Relaxed structures: TiMoS2Te2

One point defect at a time was put into TiMoS2Te2: S vacancy; Te-on-Ti antisite. The perfect cell has 24 atoms. Its lattice was held, and the atoms relaxed.

TiMoS2Te2 (P-6m2), spin-polarized, relaxed in r2SCAN+D3(BJ) (VASP):
{"group": "P-6m2", "cell": {"a": 3.435, "c": 12.87}, "sites": [["Mo", "1d", "1/3", "2/3", 0.5], ["S", "2h", "1/3", "2/3", 0.114], ["Te", "2g", 0, 0, 0.3572], ["Ti", "1a", 0, 0, 0]]}

A neutral S vacancy in TiMoS2Te2 (P-6m2), 24-atom cell, spin-polarized, relaxed in r2SCAN+D3(BJ) (VASP):
{"group": "P3m1", "cell": {"a": 6.87, "c": 12.87}, "sites": [["Mo", "1a", 0, 0, 0.505], ["Mo", "3d", 0.5007, 0.0015, 0.505], ["S", "1a", 0, 0, 0.0054], ["S", "3d", 0.0049, 0.5025, 0.1233], ["S", "3d", 0.0049, 0.5025, 0.8867], ["Te", "1b", "1/3", "2/3", 0.3634], ["Te", "1b", "1/3", "2/3", 0.6467], ["Te", "3d", 0.3325, 0.1662, 0.3623], ["Te", "3d", 0.3325, 0.1662, 0.6478], ["Ti", "1b", "1/3", "2/3", 0.005], ["Ti", "3d", 0.3876, 0.1938, 0.005]]}

A neutral S vacancy in TiMoS2Te2 (P-6m2), 24-atom cell, spin-polarized, relaxed in rev-vdW-DF2 (VASP):
{"group": "P3m1", "cell": {"a": 6.871, "c": 12.703}, "sites": [["Mo", "1a", 0, 0, 0.505], ["Mo", "3d", 0.5011, 0.0022, 0.505], ["S", "1a", 0, 0, 0.0051], ["S", "3d", 0.0046, 0.5023, 0.8847], ["S", "3d", 0.0046, 0.5023, 0.1254], ["Te", "1b", "1/3", "2/3", 0.3604], ["Te", "1b", "1/3", "2/3", 0.6496], ["Te", "3d", 0.3323, 0.1661, 0.3588], ["Te", "3d", 0.3323, 0.1661, 0.6513], ["Ti", "1b", "1/3", "2/3", 0.0051], ["Ti", "3d", 0.3873, 0.1937, 0.0051]]}

A neutral Te-on-Ti antisite in TiMoS2Te2 (P-6m2), 24-atom cell, spin-polarized, relaxed in r2SCAN+D3(BJ) (VASP):
{"group": "P-6m2", "cell": {"a": 6.87, "c": 12.87}, "sites": [["Mo", "1f", "2/3", "1/3", 0.5], ["Mo", "3k", 0.1668, 0.3337, 0.5], ["S", "2i", "2/3", "1/3", 0.1141], ["S", "6n", 0.1801, 0.3601, 0.119], ["Te", "1a", 0, 0, 0], ["Te", "2g", 0, 0, 0.3571], ["Te", "6n", 0.5003, 0.0007, 0.3573], ["Ti", "3j", 0.0008, 0.5004, 0]]}

A neutral Te-on-Ti antisite in TiMoS2Te2 (P-6m2), 24-atom cell, spin-polarized, relaxed in rev-vdW-DF2 (VASP):
{"group": "P-6m2", "cell": {"a": 6.871, "c": 12.703}, "sites": [["Mo", "1f", "2/3", "1/3", 0.5], ["Mo", "3k", 0.1666, 0.3332, 0.5], ["S", "2i", "2/3", "1/3", 0.116], ["S", "6n", 0.1813, 0.3626, 0.1216], ["Te", "1a", 0, 0, 0], ["Te", "2g", 0, 0, 0.3534], ["Te", "6n", 0.5004, 0.0008, 0.3542], ["Ti", "3j", 0.0008, 0.5004, 0]]}
